Crystal record: La4Pt2Cu5Ag (Fmm2)

This crystal was modelled from La2PtCu3 (Pmm2) by replacing 16.7% of the Cu by Ag in an ordered pattern.

Method
r2SCAN: meta-GGA DFT, gave the structure
HSE06: hybrid DFT, relaxed for itself
PBEsol: plane-wave DFT, relaxed for itself
PET-OMat-S: machine-learned potential, relaxed for itself

Computing times, on virtual CPUs of a shared AMD EPYC server
Method | k-points | One run
r2SCAN | 5×5×5 | 2.3 min on 1 CPU
PBEsol | 5×5×5 | 81 s on 1 CPU
HSE06 | 5×5×5 | 1.7 min on 8 CPUs
HISS | 5×5×5 | 1.7 min on 8 CPUs
PET-OMat-S | n/a | under 1 s on 1 CPU
One run is the wall time to compute the 12-atom cell from scratch, at fixed geometry with those k-points, plus any analysis of its bands, orbitals and charges, which differs between methods.

HSE06 tends to make a metal's bands too wide and its moments too large, so a GGA is often nearer to measurement. The density of states is a broadened average over interpolated bands, and can be 20% or more from the value at the Fermi level itself.

Structure
The crystal is orthorhombic (Fmm2). Its primitive cell in extended XYZ format, in Å:
12
Lattice="-3.8968 4.2925 0 -3.8968 -4.2925 0 3.8968 0 7.7945" pbc="T T T"
Ag 1.948 0 5.23
Cu -1.948 0 5.179
Cu -1.948 -2.102 1.129
Cu -1.948 2.102 1.129
Cu -1.948 -2.043 6.493
Cu -1.948 2.043 6.493
La -7.776 0 0.023
La -3.915 0 0.023
La -3.897 -2.146 3.721
La -3.897 2.146 3.721
Pt -5.845 0 2.46
Pt -1.948 0 2.612

Properties
Property | r2SCAN | HSE06 | PBEsol | PET-OMat-S
Formation energy (eV/atom) | −0.510 | −0.532 | −0.431 | −0.506
Volume per atom (Å³) | 21.73 | 22.10 | 20.92 | 21.94
Bulk modulus (GPa) | n/a | n/a | 83 | 73
Density of states within 0.4 eV of E_F (states/eV per atom) | 0.62 | 0.53 | 0.63 | n/a
Shear modulus (GPa) | n/a | n/a | 16 | 16
Debye temperature from elasticity (K) | n/a | n/a | 165 | 165

It has no band gap in r2SCAN. It has none in HSE06 or HISS either.

Stability
At 0 K, r2SCAN finds no imaginary vibration at the zone centre.